Crystal record: InPbSb2 (R-3m)

This crystal was built from InSnSb2 (R-3m) by replacing Sn by Pb.

The geometry is from r2SCAN (our DFT code, 500 eV cutoff) under symmetry constraints. Single-point runs followed with RPA@r2SCAN (VASP). Values from the hybrid HSE06 (our DFT code) and PBEsol (our DFT code) follow a separate relaxation.

Computing times, on virtual CPUs of a shared AMD EPYC server
Method | k-points | One run
r2SCAN (our DFT code) | 10×10×10 | 61 s on 1 CPU
r2SCAN (VASP) | 10×10×10 | not given
PBEsol (our DFT code) | 10×10×10 | 37 s on 1 CPU
OFR2 (VASP) | 10×10×10 | not given
LAK (VASP) | 10×10×10 | not given
HSE06 (our DFT code) | 8×8×8 | 30 s on 6 CPUs
HISS (our DFT code) | 8×8×8 | 41 s on 6 CPUs
RPA@r2SCAN (VASP) | n/a | not given
One run is the wall time to compute the 4-atom cell from scratch, at fixed geometry with those k-points, plus any analysis of its bands, orbitals and charges, which differs between methods. The RPA's time for a cell covers about twenty starts of its program, on the primitive cell and several k-meshes, which count as one run.

The RPA's numerical error is about 5 meV per atom in a crystal with a clear gap and 15 in one without, or at times three times that, so it doesn't resolve smaller differences. HSE06 tends to make a metal's bands too wide and its moments too large, so a GGA is often nearer to measurement. The density of states is a broadened average over interpolated bands, and can be 20% or more from the value at the Fermi level itself.

The crystal is trigonal, R-3m (No. 166, hexagonal axes), with a = 4.379 Å, c = 21.571 Å. Its sites are In 3a (0, 0, 0); Pb 3b (0, 0, 1/2); Sb 6c (0, 0, 0.2557).

Property | Method and value
Formation energy (eV/atom) | r2SCAN gives −0.021, HSE06 gives 0.033, PBEsol gives 0.031, RPA@r2SCAN gives 0.025
Volume per atom (Å³) | r2SCAN gives 29.85, HSE06 gives 29.51, PBEsol gives 28.98
Bulk modulus (GPa) | HSE06 gives 53, PBEsol gives 54
Density of states at E_F (states/eV per atom) | r2SCAN gives 0.56, HSE06 gives 0.49, PBEsol gives 0.57
Shear modulus (GPa) | HSE06 gives 21, PBEsol gives 19
Debye temperature from elasticity (K) | HSE06 gives 177, PBEsol gives 168
Highest phonon at Γ (cm⁻¹) | r2SCAN gives 108, HSE06 gives 106, PBEsol gives 107

It has no band gap in r2SCAN, and the states at the Fermi level are mainly Sb p. It has none in HSE06 or HISS either. LAK in the program VASP disagrees on the volume per atom, giving 32.42 Å³.

At 0 K, r2SCAN finds no imaginary vibration at the zone centre.